Hf2NiGe2 (C2/m)

The starting structure is a calculated one from the Alexandria database (agm002295616).

Our DFT code relaxed the cell in r2SCAN, with our DFT code's soft PAW datasets, plane waves to 500 eV, Gaussian smearing of 0.1 eV. That geometry also served for the hybrid HSE06 (our DFT code). A copy was also relaxed with PBEsol (our DFT code) and the machine-learned potential MACE-MPA-0.

Computing times, on virtual CPUs of a shared AMD EPYC server
Method | k-points | One run
r2SCAN (our DFT code) | 10×10×4 | 1.7 min on 2 CPUs
r2SCAN (VASP) | 10×10×4 | not given
PBEsol (our DFT code) | 10×10×4 | 2.3 min on 1 CPU
r2SCAN (our DFT code, second run) | 10×10×4 | 88 s on 2 CPUs
HSE06 (our DFT code) | 10×10×4 | 84 s on 16 CPUs
MACE-MPA-0 | n/a | under 1 s on 1 CPU
One run is the wall time to compute the 10-atom cell from scratch, at fixed geometry with those k-points, plus any analysis of its bands, orbitals and charges, which differs between methods.

The properties listed below are for a state with no moment on Ni. HSE06 tends to make a metal's bands too wide and its moments too large, so a GGA is often nearer to measurement. The density of states is a broadened average over interpolated bands, and can be 20% or more from the value at the Fermi level itself.

data_Hf2NiGe2
_symmetry_space_group_name_H-M 'C2/m'
_symmetry_Int_Tables_number 12
_cell_length_a 9.78
_cell_length_b 3.92
_cell_length_c 9.601
_cell_angle_alpha 90
_cell_angle_beta 117.43
_cell_angle_gamma 90
loop_
_atom_site_label
_atom_site_fract_x
_atom_site_fract_y
_atom_site_fract_z
Ni1 0.2842 0 0.1584
Ge1 0.651 0 0.0614
Ge2 0.5292 0 0.3814
Hf1 0.0033 0 0.1743
Hf2 0.1861 0 0.6059

At 0 K, PBEsol finds no imaginary vibration at the zone centre.

Property | r2SCAN | HSE06 | PBEsol | MACE-MPA-0
Formation energy (eV/atom) | −0.734 | n/a | −0.772 | −0.705
Volume per atom (Å³) | 16.34 | n/a | 16.08 | 16.68
Bulk modulus (GPa) | n/a | n/a | 162 | 149
Density of states at E_F (states/eV per atom) | 0.48 | 0.37 | 0.50 | n/a
Shear modulus (GPa) | n/a | n/a | 83 | 78
Debye temperature from elasticity (K) | n/a | n/a | 351 | 342
Highest phonon at Γ (cm⁻¹) | n/a | n/a | 317 | 282

It has no band gap in r2SCAN, and the states at the Fermi level are mainly Hf d and Ni d. It has none in HSE06 either.